Relaxed structures: In2GaAlN4

In In2GaAlN4, every Ga atom was replaced by B, Sc or Y. Each began in the structure of In2GaAlN4, and the atoms and the lattice relaxed within its symmetry.

In2GaAlN4 (Cm), relaxed in PBE (VASP):
{"group": "Cm", "cell": {"a": 12.374, "b": 3.36, "c": 5.869, "beta": 117.85}, "sites": [["Al", "2a", 0.2463, 0.5, 0.4085], ["Ga", "2a", 0.0058, 0, 0.3422], ["In", "2a", 0.2549, 0, 0.9248], ["In", "2a", 0.495, 0, 0.8239], ["N", "2a", 0.1901, 0.5, 0.0491], ["N", "2a", 0.1921, 0, 0.5045], ["N", "2a", 0.4236, 0.5, 0.5662], ["N", "2a", 0.4521, 0, 0.1408]]}

In2GaAlN4 (Cm), relaxed in LAK (VASP):
{"group": "Cm", "cell": {"a": 12.369, "b": 3.365, "c": 5.874, "beta": 117.86}, "sites": [["Al", "2a", 0.2465, 0.5, 0.4078], ["Ga", "2a", 0.0049, 0, 0.3412], ["In", "2a", 0.2546, 0, 0.9243], ["In", "2a", 0.4953, 0, 0.8244], ["N", "2a", 0.1908, 0.5, 0.0504], ["N", "2a", 0.1922, 0, 0.504], ["N", "2a", 0.4237, 0.5, 0.5672], ["N", "2a", 0.4519, 0, 0.1407]]}

In2BAlN4 (Cm), unstable to distortion according to a learned potential, relaxed in PBE (VASP):
{"group": "Cm", "cell": {"a": 11.475, "b": 3.214, "c": 5.667, "beta": 115.55}, "sites": [["Al", "2a", 0.2291, 0.5, 0.3916], ["B", "2a", 0.0103, 0, 0.367], ["In", "2a", 0.2692, 0, 0.9332], ["In", "2a", 0.4947, 0, 0.811], ["N", "2a", 0.1669, 0, 0.4954], ["N", "2a", 0.1909, 0.5, 0.0434], ["N", "2a", 0.4261, 0.5, 0.528], ["N", "2a", 0.4727, 0, 0.1903]]}

In2BAlN4 (Cm), unstable to distortion according to a learned potential, relaxed in LAK (VASP):
{"group": "Cm", "cell": {"a": 11.487, "b": 3.229, "c": 5.67, "beta": 115.56}, "sites": [["Al", "2a", 0.2288, 0.5, 0.3899], ["B", "2a", 0.0104, 0, 0.3679], ["In", "2a", 0.2684, 0, 0.9338], ["In", "2a", 0.4947, 0, 0.8113], ["N", "2a", 0.1683, 0, 0.4953], ["N", "2a", 0.1911, 0.5, 0.0442], ["N", "2a", 0.4266, 0.5, 0.5306], ["N", "2a", 0.4717, 0, 0.187]]}

In2ScAlN4 (Cm), relaxed in PBE (VASP):
{"group": "Cm", "cell": {"a": 12.558, "b": 3.435, "c": 5.963, "beta": 117.77}, "sites": [["Al", "2a", 0.2506, 0.5, 0.0853], ["In", "2a", 0.2512, 0, 0.5818], ["In", "2a", 0.4943, 0, 0.1632], ["N", "2a", 0.191, 0.5, 0.3304], ["N", "2a", 0.1989, 0, 0.8907], ["N", "2a", 0.4238, 0.5, 0.2698], ["N", "2a", 0.4455, 0, 0.7683], ["Sc", "2a", 0.0046, 0, 0.6703]]}

In2ScAlN4 (Cm), relaxed in LAK (VASP):
{"group": "Cm", "cell": {"a": 12.57, "b": 3.443, "c": 5.981, "beta": 117.74}, "sites": [["Al", "2a", 0.251, 0.5, 0.0878], ["In", "2a", 0.2512, 0, 0.5804], ["In", "2a", 0.4931, 0, 0.1617], ["N", "2a", 0.1906, 0.5, 0.3296], ["N", "2a", 0.2004, 0, 0.8926], ["N", "2a", 0.4235, 0.5, 0.2689], ["N", "2a", 0.445, 0, 0.7684], ["Sc", "2a", 0.0051, 0, 0.6706]]}

In2YAlN4 (Cm), relaxed in PBE (VASP):
{"group": "Cm", "cell": {"a": 12.802, "b": 3.505, "c": 6.073, "beta": 117.31}, "sites": [["Al", "2a", 0.2551, 0.5, 0.0889], ["In", "2a", 0.2484, 0, 0.5797], ["In", "2a", 0.4931, 0, 0.1596], ["N", "2a", 0.1907, 0.5, 0.3286], ["N", "2a", 0.2068, 0, 0.9026], ["N", "2a", 0.4235, 0.5, 0.2564], ["N", "2a", 0.4366, 0, 0.7716], ["Y", "2a", 0.0057, 0, 0.6724]]}

In2YAlN4 (Cm), relaxed in LAK (VASP):
{"group": "Cm", "cell": {"a": 12.826, "b": 3.512, "c": 6.092, "beta": 117.39}, "sites": [["Al", "2a", 0.2552, 0.5, 0.0903], ["In", "2a", 0.2489, 0, 0.5785], ["In", "2a", 0.492, 0, 0.159], ["N", "2a", 0.1905, 0.5, 0.3276], ["N", "2a", 0.2079, 0, 0.9031], ["N", "2a", 0.423, 0.5, 0.2559], ["N", "2a", 0.4366, 0, 0.7724], ["Y", "2a", 0.0058, 0, 0.6732]]}

In2ScAlN4 (Cm), held on the lattice of In2GaAlN4, relaxed in PBE (VASP):
{"group": "Cm", "cell": {"a": 12.374, "b": 3.36, "c": 5.869, "beta": 117.85}, "sites": [["Al", "2a", 0.25, 0.5, 0.4161], ["In", "2a", 0.2513, 0, 0.9193], ["In", "2a", 0.495, 0, 0.8241], ["N", "2a", 0.1909, 0.5, 0.0538], ["N", "2a", 0.1994, 0, 0.5092], ["N", "2a", 0.4232, 0.5, 0.5771], ["N", "2a", 0.4453, 0, 0.1215], ["Sc", "2a", 0.005, 0, 0.3389]]}

In2ScAlN4 (Cm), held on the lattice of In2GaAlN4, relaxed in LAK (VASP):
{"group": "Cm", "cell": {"a": 12.369, "b": 3.365, "c": 5.875, "beta": 117.87}, "sites": [["Al", "2a", 0.2506, 0.5, 0.4154], ["In", "2a", 0.2507, 0, 0.92], ["In", "2a", 0.4944, 0, 0.8235], ["N", "2a", 0.1906, 0.5, 0.0547], ["N", "2a", 0.2008, 0, 0.5102], ["N", "2a", 0.4231, 0.5, 0.5777], ["N", "2a", 0.4445, 0, 0.12], ["Sc", "2a", 0.0053, 0, 0.3385]]}
